Relaxed structures: In2SbBr

Hydrostatic pressure was applied to In2SbBr. The atoms and the lattice relaxed at each pressure.

In2SbBr (P-6m2), at 1 GPa, relaxed in PBE+D3(BJ) (VASP):
{"group": "P-6m2", "cell": {"a": 3.621, "c": 20.326}, "sites": [["Br", "2g", 0, 0, 0.1878], ["In", "2g", 0, 0, 0.431], ["In", "2i", "2/3", "1/3", 0.0853], ["Sb", "2i", "2/3", "1/3", 0.3277]]}

In2SbBr (P-6m2), at 2 GPa, relaxed in PBE+D3(BJ) (VASP):
{"group": "P-6m2", "cell": {"a": 3.457, "c": 20.459}, "sites": [["Br", "2g", 0, 0, 0.1874], ["In", "2g", 0, 0, 0.4307], ["In", "2i", "2/3", "1/3", 0.079], ["Sb", "2i", "2/3", "1/3", 0.3167]]}

In2SbBr (P-6m2), at 3 GPa, relaxed in PBE+D3(BJ) (VASP):
{"group": "P-6m2", "cell": {"a": 3.372, "c": 20.662}, "sites": [["Br", "2g", 0, 0, 0.186], ["In", "2g", 0, 0, 0.4305], ["In", "2i", "2/3", "1/3", 0.0758], ["Sb", "2i", "2/3", "1/3", 0.3109]]}

In2SbBr (P-6m2), at 4 GPa, relaxed in PBE+D3(BJ) (VASP):
{"group": "P-6m2", "cell": {"a": 3.348, "c": 20.564}, "sites": [["Br", "2g", 0, 0, 0.1861], ["In", "2g", 0, 0, 0.4306], ["In", "2i", "2/3", "1/3", 0.0751], ["Sb", "2i", "2/3", "1/3", 0.3104]]}
